Relaxed structures: PtAu4Ag4

Films of PtAu4Ag4 with (001) faces were cut to different thicknesses. Each has the bulk's composition, and bare surfaces. Indices refer to the conventional cell of the ordered crystal (I4/mmm). The in-plane lattice was held at the bulk's, and all atoms relaxed.

The (001) surface of PtAu4Ag4 (I4/mmm), 4.1 Å film, relaxed in r2SCAN:
18
Lattice="8.5992 0 0 0 8.5992 0 0 0 15.0566" pbc="T T F"
Ag 1.468 1.468 6.429
Ag 7.132 1.468 6.429
Ag 1.468 7.132 6.429
Ag 7.132 7.132 6.429
Au 4.3 1.499 6.556
Au 1.499 4.3 6.556
Au 7.1 4.3 6.556
Au 4.3 7.1 6.556
Pt 4.3 4.3 6.751
Pt 0 0 8.305
Au 2.8 0 8.501
Au 5.799 0 8.501
Au 0 2.8 8.501
Au 0 5.799 8.501
Ag 2.832 2.832 8.627
Ag 5.767 2.832 8.627
Ag 2.832 5.767 8.627
Ag 5.767 5.767 8.627

The (001) surface of PtAu4Ag4 (I4/mmm), 4.1 Å film, relaxed in PBEsol:
18
Lattice="8.513 0 0 0 8.513 0 0 0 15.0566" pbc="T T F"
Ag 1.452 1.452 6.448
Ag 7.061 1.452 6.448
Ag 1.452 7.061 6.448
Ag 7.061 7.061 6.448
Au 4.257 1.475 6.565
Au 1.475 4.257 6.565
Au 7.038 4.257 6.565
Au 4.257 7.038 6.565
Pt 4.257 4.257 6.744
Pt 0 0 8.313
Au 2.781 0 8.492
Au 5.732 0 8.492
Au 0 2.781 8.492
Au 0 5.732 8.492
Ag 2.805 2.805 8.609
Ag 5.708 2.805 8.609
Ag 2.805 5.708 8.609
Ag 5.708 5.708 8.609

The (001) surface of PtAu4Ag4 (I4/mmm), 6.2 Å film, relaxed in r2SCAN:
27
Lattice="8.5992 0 0 0 8.5992 0 0 0 17.1132" pbc="T T F"
Ag 1.434 1.434 6.534
Ag 7.165 1.434 6.534
Au 4.3 1.496 6.485
Au 1.496 4.3 6.485
Pt 4.3 4.3 6.51
Au 7.103 4.3 6.485
Au 4.3 7.103 6.485
Ag 1.434 7.165 6.534
Ag 7.165 7.165 6.534
Pt 0 0 8.557
Au 2.873 0 8.557
Au 5.726 0 8.557
Au 0 2.873 8.557
Ag 2.893 2.893 8.557
Ag 5.706 2.893 8.557
Au 0 5.726 8.557
Ag 2.893 5.706 8.557
Ag 5.706 5.706 8.557
Ag 1.434 1.434 10.58
Ag 7.165 1.434 10.58
Au 4.3 1.496 10.628
Au 1.496 4.3 10.628
Pt 4.3 4.3 10.604
Au 7.103 4.3 10.628
Au 4.3 7.103 10.628
Ag 1.434 7.165 10.58
Ag 7.165 7.165 10.58

The (001) surface of PtAu4Ag4 (I4/mmm), 6.2 Å film, relaxed in PBEsol:
27
Lattice="8.513 0 0 0 8.513 0 0 0 17.1132" pbc="T T F"
Au 4.257 1.466 6.513
Au 1.466 4.257 6.513
Pt 4.257 4.257 6.54
Au 7.047 4.257 6.513
Au 4.257 7.047 6.513
Ag 1.423 1.423 6.554
Ag 7.09 1.423 6.554
Ag 1.423 7.09 6.554
Ag 7.09 7.09 6.554
Pt 0 0 8.557
Au 2.842 0 8.557
Au 5.671 0 8.557
Au 0 2.842 8.557
Ag 2.862 2.862 8.557
Ag 5.651 2.862 8.557
Au 0 5.671 8.557
Ag 2.862 5.651 8.557
Ag 5.651 5.651 8.557
Ag 1.423 1.423 10.559
Ag 7.09 1.423 10.559
Au 4.257 1.466 10.601
Au 1.466 4.257 10.601
Pt 4.257 4.257 10.573
Au 7.047 4.257 10.601
Au 4.257 7.047 10.601
Ag 1.423 7.09 10.559
Ag 7.09 7.09 10.559

The (001) surface of PtAu4Ag4 (I4/mmm), 8.2 Å film, relaxed in r2SCAN:
36
Lattice="8.5992 0 0 0 8.5992 0 0 0 19.1698" pbc="T T F"
Ag 1.45 1.45 6.481
Ag 7.15 1.45 6.481
Au 4.3 1.509 6.488
Au 1.509 4.3 6.488
Pt 4.3 4.3 6.55
Au 7.09 4.3 6.488
Ag 1.45 7.15 6.481
Au 4.3 7.09 6.488
Ag 7.15 7.15 6.481
Pt 0 0 8.427
Au 2.862 0 8.511
Au 5.737 0 8.511
Au 0 2.862 8.511
Au 0 5.737 8.511
Ag 2.895 2.895 8.596
Ag 5.704 2.895 8.596
Ag 2.895 5.704 8.596
Ag 5.704 5.704 8.596
Ag 1.405 1.405 10.574
Ag 7.195 1.405 10.574
Ag 1.405 7.195 10.574
Ag 7.195 7.195 10.574
Au 4.3 1.437 10.659
Au 1.437 4.3 10.659
Pt 4.3 4.3 10.742
Au 7.162 4.3 10.659
Au 4.3 7.162 10.659
Pt 0 0 12.62
Au 2.791 0 12.681
Au 5.808 0 12.681
Au 0 2.791 12.681
Ag 2.85 2.85 12.689
Ag 5.749 2.85 12.689
Ag 2.85 5.749 12.689
Ag 5.749 5.749 12.689
Au 0 5.808 12.681

The (001) surface of PtAu4Ag4 (I4/mmm), 8.2 Å film, relaxed in PBEsol:
36
Lattice="8.513 0 0 0 8.513 0 0 0 19.1698" pbc="T T F"
Ag 1.435 1.435 6.523
Ag 7.078 1.435 6.523
Au 4.257 1.479 6.527
Au 1.479 4.257 6.527
Au 7.034 4.257 6.527
Au 4.257 7.034 6.527
Ag 1.435 7.078 6.523
Ag 7.078 7.078 6.523
Pt 4.257 4.257 6.588
Pt 0 0 8.458
Au 2.834 0 8.53
Au 5.679 0 8.53
Au 0 2.834 8.53
Au 0 5.679 8.53
Ag 2.861 2.861 8.599
Ag 5.652 2.861 8.599
Ag 2.861 5.652 8.599
Ag 5.652 5.652 8.599
Ag 1.395 1.395 10.571
Au 4.257 1.423 10.64
Ag 7.118 1.395 10.571
Au 1.423 4.257 10.64
Au 7.09 4.257 10.64
Ag 1.395 7.118 10.571
Au 4.257 7.09 10.64
Ag 7.118 7.118 10.571
Pt 4.257 4.257 10.712
Pt 0 0 12.582
Au 2.778 0 12.643
Au 5.735 0 12.643
Au 0 2.778 12.643
Ag 2.821 2.821 12.647
Ag 5.692 2.821 12.647
Au 0 5.735 12.643
Ag 2.821 5.692 12.647
Ag 5.692 5.692 12.647
